Monoclinic CsRbCaThSe4 from first principles

CsRbCaThSe4 was built from Rb2CaThSe4 (P2/m) by replacing 50% of the Rb by Cs in an ordered pattern.

We optimised the atoms and lattice with plane-wave r2SCAN in our DFT code, keeping the symmetry. We then ran the hybrid HSE06 (VASP) and PBEsol+SOC (VASP) on the result. For comparison we relaxed it with PBEsol (our DFT code).

Computing times, on virtual CPUs of a shared AMD EPYC server
Method | k-points | One run
r2SCAN (our DFT code) | 4×6×3 | 78 s on 1 CPU
PBEsol (our DFT code) | 4×6×3 | 41 s on 1 CPU
PBEsol+SOC (VASP) | 4×6×3 | not given
r2SCAN+rVV10 (VASP) | 4×6×3 | not given
TASK (VASP) | 4×6×3 | not given
HSE06 (VASP) | 2×4×2 | not given
Hartree-Fock (our DFT code) | 2×4×2 | 4.1 min on 1 CPU
One run is the wall time to compute the 8-atom cell from scratch, at fixed geometry with those k-points, plus any analysis of its bands, orbitals and charges, which differs between methods.

Property | Method and value
Band gap (eV) | r2SCAN gives 2.39, HSE06 gives 2.77, PBEsol gives 1.92, PBEsol+SOC gives 1.82
Formation energy (eV/atom) | r2SCAN gives −1.958, PBEsol gives −1.673
Volume per atom (Å³) | r2SCAN gives 33.79, PBEsol gives 32.50
Mean static permittivity | r2SCAN gives 10.4, PBEsol gives 11.3
Bulk modulus (GPa) | PBEsol gives 35
Harmonic-mean electron mass (m_e) | r2SCAN gives 0.689, PBEsol gives 0.634
Mean electronic permittivity | r2SCAN gives 4.57, PBEsol gives 5.19

In r2SCAN the gap is direct; the valence edge is mainly Se p; the conduction edge is mainly Th d. Hartree-Fock typically makes a semiconductor's gap 5.9 eV too wide. Hartree-Fock in our DFT code disagrees on the band gap, giving 8.34 eV. TASK in the program VASP disagrees on the harmonic-mean electron mass, giving 1.040 m_e.

At 0 K, r2SCAN finds no imaginary vibration at the zone centre.

The crystal is monoclinic (P2/m). Its primitive cell in POSCAR format:
CsRbCaThSe4
1.0
7.5501 0 0.0251
0 4.3953 0
-2.5135 0 8.1377
Ca Se Cs Rb Th
1 4 1 1 1
Direct
0 0.5 0.5
0.2429 0 0.694
0.7571 0 0.306
0.279 0.5 0.3066
0.721 0.5 0.6934
0 0 0
0.5 0.5 0
0.5 0 0.5

Cs has 6 Se at 3.59 to 3.60 Å; Rb has 6 Se at 3.49 to 3.53 Å; Ca has 6 Se at 3.03 Å.